Relaxed structures: V2WN3

Biaxial strain was applied to V2WN3 in the (0001) plane. Positive strain is tensile. The atoms and the rest of the lattice relaxed, so that the only stress is the imposed one.

V2WN3 (P3), relaxed in r2SCAN (VASP):
{"group": "P3", "cell": {"a": 4.988, "c": 5.46}, "sites": [["N", "3d", 0.0022, 0.383, 0.497], ["N", "3d", 0.0023, 0.3919, 0.0031], ["V", "1a", 0, 0, 0.4976], ["V", "1b", "1/3", "2/3", 0.2531], ["V", "1b", "1/3", "2/3", 0.7476], ["V", "1c", "2/3", "1/3", 0.2519], ["W", "1a", 0, 0, 0.0027], ["W", "1c", "2/3", "1/3", 0.7469]]}

V2WN3 (P3), relaxed in PBEsol (VASP):
{"group": "P3", "cell": {"a": 4.955, "c": 5.431}, "sites": [["N", "3d", 0.0029, 0.3845, 0.4966], ["N", "3d", 0.003, 0.3942, 0.0035], ["V", "1a", 0, 0, 0.4979], ["V", "1b", "1/3", "2/3", 0.253], ["V", "1b", "1/3", "2/3", 0.7476], ["V", "1c", "2/3", "1/3", 0.2518], ["W", "1a", 0, 0, 0.0026], ["W", "1c", "2/3", "1/3", 0.7469]]}

V2WN3 (P3), -1% biaxial strain in the (0001) plane, relaxed in r2SCAN (VASP):
{"group": "P3", "cell": {"a": 4.938, "c": 5.488}, "sites": [["N", "3d", 0.0025, 0.3841, 0.4967], ["N", "3d", 0.0025, 0.3939, 0.0034], ["V", "1a", 0, 0, 0.4971], ["V", "1b", "1/3", "2/3", 0.2532], ["V", "1b", "1/3", "2/3", 0.7476], ["V", "1c", "2/3", "1/3", 0.252], ["W", "1a", 0, 0, 0.0031], ["W", "1c", "2/3", "1/3", 0.7469]]}

V2WN3 (P3), -1% biaxial strain in the (0001) plane, relaxed in PBEsol (VASP):
{"group": "P3", "cell": {"a": 4.906, "c": 5.46}, "sites": [["N", "3d", 0.0031, 0.3857, 0.4963], ["N", "3d", 0.0032, 0.3963, 0.0038], ["V", "1a", 0, 0, 0.4975], ["V", "1b", "1/3", "2/3", 0.253], ["V", "1b", "1/3", "2/3", 0.7476], ["V", "1c", "2/3", "1/3", 0.2519], ["W", "1a", 0, 0, 0.003], ["W", "1c", "2/3", "1/3", 0.7469]]}

V2WN3 (P3), +1% biaxial strain in the (0001) plane, relaxed in r2SCAN (VASP):
{"group": "P3", "cell": {"a": 5.038, "c": 5.432}, "sites": [["N", "3d", 0.0019, 0.382, 0.4973], ["N", "3d", 0.002, 0.3899, 0.0028], ["V", "1a", 0, 0, 0.4979], ["V", "1b", "1/3", "2/3", 0.2531], ["V", "1b", "1/3", "2/3", 0.7476], ["V", "1c", "2/3", "1/3", 0.2518], ["W", "1a", 0, 0, 0.0024], ["W", "1c", "2/3", "1/3", 0.7469]]}

V2WN3 (P3), +1% biaxial strain in the (0001) plane, relaxed in PBEsol (VASP):
{"group": "P3", "cell": {"a": 5.005, "c": 5.403}, "sites": [["N", "3d", 0.0026, 0.3834, 0.4969], ["N", "3d", 0.0027, 0.3922, 0.0032], ["V", "1a", 0, 0, 0.4983], ["V", "1b", "1/3", "2/3", 0.253], ["V", "1b", "1/3", "2/3", 0.7477], ["V", "1c", "2/3", "1/3", 0.2517], ["W", "1a", 0, 0, 0.0022], ["W", "1c", "2/3", "1/3", 0.747]]}

V2WN3 (P3), +2% biaxial strain in the (0001) plane, relaxed in r2SCAN (VASP):
{"group": "P3", "cell": {"a": 5.088, "c": 5.407}, "sites": [["N", "3d", 0.0015, 0.381, 0.4976], ["N", "3d", 0.0017, 0.3879, 0.0025], ["V", "1a", 0, 0, 0.4982], ["V", "1b", "1/3", "2/3", 0.2532], ["V", "1b", "1/3", "2/3", 0.7476], ["V", "1c", "2/3", "1/3", 0.2518], ["W", "1a", 0, 0, 0.002], ["W", "1c", "2/3", "1/3", 0.7469]]}

V2WN3 (P3), +2% biaxial strain in the (0001) plane, relaxed in PBEsol (VASP):
{"group": "P3", "cell": {"a": 5.055, "c": 5.377}, "sites": [["N", "3d", 0.0023, 0.3825, 0.4972], ["N", "3d", 0.0025, 0.3902, 0.0029], ["V", "1a", 0, 0, 0.4986], ["V", "1b", "1/3", "2/3", 0.253], ["V", "1b", "1/3", "2/3", 0.7477], ["V", "1c", "2/3", "1/3", 0.2517], ["W", "1a", 0, 0, 0.0019], ["W", "1c", "2/3", "1/3", 0.747]]}

V2WN3 (P3), +2% biaxial strain in the (0001) plane, other dimensions held, relaxed in r2SCAN (VASP):
{"group": "P3", "cell": {"a": 5.088, "c": 5.46}, "sites": [["N", "3d", 0.0012, 0.3808, 0.4977], ["N", "3d", 0.0013, 0.3877, 0.0023], ["V", "1a", 0, 0, 0.4982], ["V", "1b", "1/3", "2/3", 0.2532], ["V", "1b", "1/3", "2/3", 0.7476], ["V", "1c", "2/3", "1/3", 0.2519], ["W", "1a", 0, 0, 0.002], ["W", "1c", "2/3", "1/3", 0.7468]]}

V2WN3 (P3), +2% biaxial strain in the (0001) plane, other dimensions held, relaxed in PBEsol (VASP):
{"group": "P3", "cell": {"a": 5.055, "c": 5.431}, "sites": [["N", "3d", 0.002, 0.3823, 0.4973], ["N", "3d", 0.0021, 0.39, 0.0027], ["V", "1a", 0, 0, 0.4985], ["V", "1b", "1/3", "2/3", 0.2531], ["V", "1b", "1/3", "2/3", 0.7476], ["V", "1c", "2/3", "1/3", 0.2518], ["W", "1a", 0, 0, 0.0019], ["W", "1c", "2/3", "1/3", 0.7469]]}
